Relaxed structures: CsY2TlTe4

Biaxial strain was applied to CsY2TlTe4 in the (0001) plane. Positive strain is tensile. Indices refer to the conventional cell of the ordered crystal (P-6m2). The atoms and the rest of the lattice relaxed, so that the only stress is the imposed one.

CsY2TlTe4 (P-6m2), -1.2% biaxial strain in the (0001) plane, relaxed in HSE06 (VASP):
{"group": "P-6m2", "cell": {"a": 4.424, "c": 17.245}, "sites": [["Cs", "1a", 0, 0, 0], ["Te", "2g", 0, 0, 0.3622], ["Te", "2h", "1/3", "2/3", 0.1609], ["Tl", "1d", "1/3", "2/3", 0.5], ["Y", "2i", "2/3", "1/3", 0.2613]]}

CsY2TlTe4 (P-6m2), -1.2% biaxial strain in the (0001) plane, relaxed in PBEsol (GPAW):
{"group": "P-6m2", "cell": {"a": 4.343, "c": 16.967}, "sites": [["Cs", "1a", 0, 0, 0], ["Te", "2g", 0, 0, 0.3658], ["Te", "2h", "1/3", "2/3", 0.1602], ["Tl", "1d", "1/3", "2/3", 0.5], ["Y", "2i", "2/3", "1/3", 0.2626]]}

CsY2TlTe4 (P-6m2), -1.2% biaxial strain in the (0001) plane, relaxed in r2SCAN (VASP):
{"group": "P-6m2", "cell": {"a": 4.433, "c": 17.284}, "sites": [["Cs", "1a", 0, 0, 0], ["Te", "2g", 0, 0, 0.3629], ["Te", "2h", "1/3", "2/3", 0.1612], ["Tl", "1d", "1/3", "2/3", 0.5], ["Y", "2i", "2/3", "1/3", 0.2618]]}

CsY2TlTe4 (P-6m2), +1.2% biaxial strain in the (0001) plane, relaxed in HSE06 (VASP):
{"group": "P-6m2", "cell": {"a": 4.532, "c": 16.965}, "sites": [["Cs", "1a", 0, 0, 0], ["Te", "2g", 0, 0, 0.3613], ["Te", "2h", "1/3", "2/3", 0.1623], ["Tl", "1d", "1/3", "2/3", 0.5], ["Y", "2i", "2/3", "1/3", 0.2617]]}

CsY2TlTe4 (P-6m2), +1.2% biaxial strain in the (0001) plane, relaxed in PBEsol (GPAW):
{"group": "P-6m2", "cell": {"a": 4.448, "c": 16.669}, "sites": [["Cs", "1a", 0, 0, 0], ["Te", "2g", 0, 0, 0.3651], ["Te", "2h", "1/3", "2/3", 0.1616], ["Tl", "1d", "1/3", "2/3", 0.5], ["Y", "2i", "2/3", "1/3", 0.263]]}

CsY2TlTe4 (P-6m2), +1.2% biaxial strain in the (0001) plane, relaxed in r2SCAN (VASP):
{"group": "P-6m2", "cell": {"a": 4.541, "c": 16.999}, "sites": [["Cs", "1a", 0, 0, 0], ["Te", "2g", 0, 0, 0.3621], ["Te", "2h", "1/3", "2/3", 0.1625], ["Tl", "1d", "1/3", "2/3", 0.5], ["Y", "2i", "2/3", "1/3", 0.2622]]}

CsY2TlTe4 (P-6m2), +2.4% biaxial strain in the (0001) plane, relaxed in HSE06 (VASP):
{"group": "P-6m2", "cell": {"a": 4.585, "c": 16.824}, "sites": [["Cs", "1a", 0, 0, 0], ["Te", "2g", 0, 0, 0.3609], ["Te", "2h", "1/3", "2/3", 0.163], ["Tl", "1d", "1/3", "2/3", 0.5], ["Y", "2i", "2/3", "1/3", 0.2618]]}

CsY2TlTe4 (P-6m2), +2.4% biaxial strain in the (0001) plane, relaxed in PBEsol (GPAW):
{"group": "P-6m2", "cell": {"a": 4.501, "c": 16.517}, "sites": [["Cs", "1a", 0, 0, 0], ["Te", "2g", 0, 0, 0.3647], ["Te", "2h", "1/3", "2/3", 0.1624], ["Tl", "1d", "1/3", "2/3", 0.5], ["Y", "2i", "2/3", "1/3", 0.2632]]}

CsY2TlTe4 (P-6m2), +2.4% biaxial strain in the (0001) plane, relaxed in r2SCAN (VASP):
{"group": "P-6m2", "cell": {"a": 4.595, "c": 16.854}, "sites": [["Cs", "1a", 0, 0, 0], ["Te", "2g", 0, 0, 0.3617], ["Te", "2h", "1/3", "2/3", 0.1632], ["Tl", "1d", "1/3", "2/3", 0.5], ["Y", "2i", "2/3", "1/3", 0.2623]]}

CsY2TlTe4 (P-6m2), +2.4% biaxial strain in the (0001) plane, other dimensions held, relaxed in HSE06 (VASP):
{"group": "P-6m2", "cell": {"a": 4.585, "c": 17.105}, "sites": [["Cs", "1a", 0, 0, 0], ["Te", "2g", 0, 0, 0.36], ["Te", "2h", "1/3", "2/3", 0.1637], ["Tl", "1d", "1/3", "2/3", 0.5], ["Y", "2i", "2/3", "1/3", 0.2617]]}

CsY2TlTe4 (P-6m2), +2.4% biaxial strain in the (0001) plane, other dimensions held, relaxed in PBEsol (GPAW):
{"group": "P-6m2", "cell": {"a": 4.501, "c": 16.819}, "sites": [["Cs", "1a", 0, 0, 0], ["Te", "2g", 0, 0, 0.3639], ["Te", "2h", "1/3", "2/3", 0.1632], ["Tl", "1d", "1/3", "2/3", 0.5], ["Y", "2i", "2/3", "1/3", 0.2633]]}

CsY2TlTe4 (P-6m2), +2.4% biaxial strain in the (0001) plane, other dimensions held, relaxed in r2SCAN (VASP):
{"group": "P-6m2", "cell": {"a": 4.595, "c": 17.142}, "sites": [["Cs", "1a", 0, 0, 0], ["Te", "2g", 0, 0, 0.3609], ["Te", "2h", "1/3", "2/3", 0.164], ["Tl", "1d", "1/3", "2/3", 0.5], ["Y", "2i", "2/3", "1/3", 0.2623]]}
